Relaxed structures: Zr2Si

In Zr2Si, one Si atom in 8 was replaced by Li or Co. All runs used one cell of 24 atoms, in which the atoms and the lattice relaxed.

Zr2Si (I4/mcm), relaxed in BEEF-vdW (VASP):
{"group": "I4/mcm", "cell": {"a": 6.624, "c": 5.307}, "sites": [["Si", "4a", 0, 0, 0.25], ["Zr", "8h", 0.1582, 0.3418, 0]]}

Li substituting for Si in Zr2Si (I4/mcm), 1 in 8, relaxed in r2SCAN (our DFT code):
{"group": "I422", "cell": {"a": 9.362, "c": 10.694}, "sites": [["Li", "2b", 0, 0, 0.5], ["Si", "2a", 0, 0, 0], ["Si", "4c", 0, 0.5, 0], ["Si", "4d", 0, 0.5, 0.25], ["Si", "4e", 0, 0, 0.2517], ["Zr", "16k", 0.0934, 0.2533, 0.3709], ["Zr", "16k", 0.0935, 0.2502, 0.8755]]}

Li substituting for Si in Zr2Si (I4/mcm), 1 in 8, relaxed in PBEsol (our DFT code):
{"group": "I422", "cell": {"a": 9.252, "c": 10.62}, "sites": [["Li", "2b", 0, 0, 0.5], ["Si", "2a", 0, 0, 0], ["Si", "4c", 0, 0.5, 0], ["Si", "4d", 0, 0.5, 0.25], ["Si", "4e", 0, 0, 0.2521], ["Zr", "16k", 0.0934, 0.2502, 0.8757], ["Zr", "16k", 0.0935, 0.2529, 0.3716]]}

Li substituting for Si in Zr2Si (I4/mcm), 1 in 8, relaxed in BEEF-vdW (VASP):
{"group": "I422", "cell": {"a": 9.354, "c": 10.704}, "sites": [["Li", "2b", 0, 0, 0.5], ["Si", "2a", 0, 0, 0], ["Si", "4c", 0, 0.5, 0], ["Si", "4d", 0, 0.5, 0.25], ["Si", "4e", 0, 0, 0.2522], ["Zr", "16k", 0.0928, 0.253, 0.3716], ["Zr", "16k", 0.0928, 0.2501, 0.8756]]}

Li substituting for Si in Zr2Si (I4/mcm), 1 in 8, relaxed in HSE06 (our DFT code):
{"group": "I422", "cell": {"a": 9.349, "c": 10.654}, "sites": [["Li", "2b", 0, 0, 0.5], ["Si", "2a", 0, 0, 0], ["Si", "4c", 0, 0.5, 0], ["Si", "4d", 0, 0.5, 0.25], ["Si", "4e", 0, 0, 0.2516], ["Zr", "16k", 0.0937, 0.2535, 0.37], ["Zr", "16k", 0.094, 0.2502, 0.8749]]}

Co substituting for Si in Zr2Si (I4/mcm), 1 in 8, relaxed in r2SCAN (our DFT code):
{"group": "I422", "cell": {"a": 9.316, "c": 10.663}, "sites": [["Co", "2b", 0, 0, 0.5], ["Si", "2a", 0, 0, 0], ["Si", "4c", 0, 0.5, 0], ["Si", "4d", 0, 0.5, 0.25], ["Si", "4e", 0, 0, 0.2555], ["Zr", "16k", 0.0903, 0.2478, 0.3753], ["Zr", "16k", 0.0923, 0.2487, 0.8749]]}

Co substituting for Si in Zr2Si (I4/mcm), 1 in 8, relaxed in PBEsol (our DFT code):
{"group": "I422", "cell": {"a": 9.215, "c": 10.582}, "sites": [["Co", "2b", 0, 0, 0.5], ["Si", "2a", 0, 0, 0], ["Si", "4c", 0, 0.5, 0], ["Si", "4d", 0, 0.5, 0.25], ["Si", "4e", 0, 0, 0.2552], ["Zr", "16k", 0.0905, 0.2477, 0.3758], ["Zr", "16k", 0.0925, 0.2488, 0.8749]]}

Co substituting for Si in Zr2Si (I4/mcm), 1 in 8, relaxed in BEEF-vdW (VASP):
{"group": "I422", "cell": {"a": 9.314, "c": 10.686}, "sites": [["Co", "2b", 0, 0, 0.5], ["Si", "2a", 0, 0, 0], ["Si", "4c", 0, 0.5, 0], ["Si", "4d", 0, 0.5, 0.25], ["Si", "4e", 0, 0, 0.2543], ["Zr", "16k", 0.09, 0.2483, 0.3749], ["Zr", "16k", 0.0919, 0.249, 0.875]]}

Co substituting for Si in Zr2Si (I4/mcm), 1 in 8, relaxed in HSE06 (our DFT code):
{"group": "I422", "cell": {"a": 9.289, "c": 10.645}, "sites": [["Co", "2b", 0, 0, 0.5], ["Si", "2a", 0, 0, 0], ["Si", "4c", 0, 0.5, 0], ["Si", "4d", 0, 0.5, 0.25], ["Si", "4e", 0, 0, 0.2549], ["Zr", "16k", 0.0902, 0.2478, 0.3743], ["Zr", "16k", 0.0926, 0.2486, 0.8746]]}
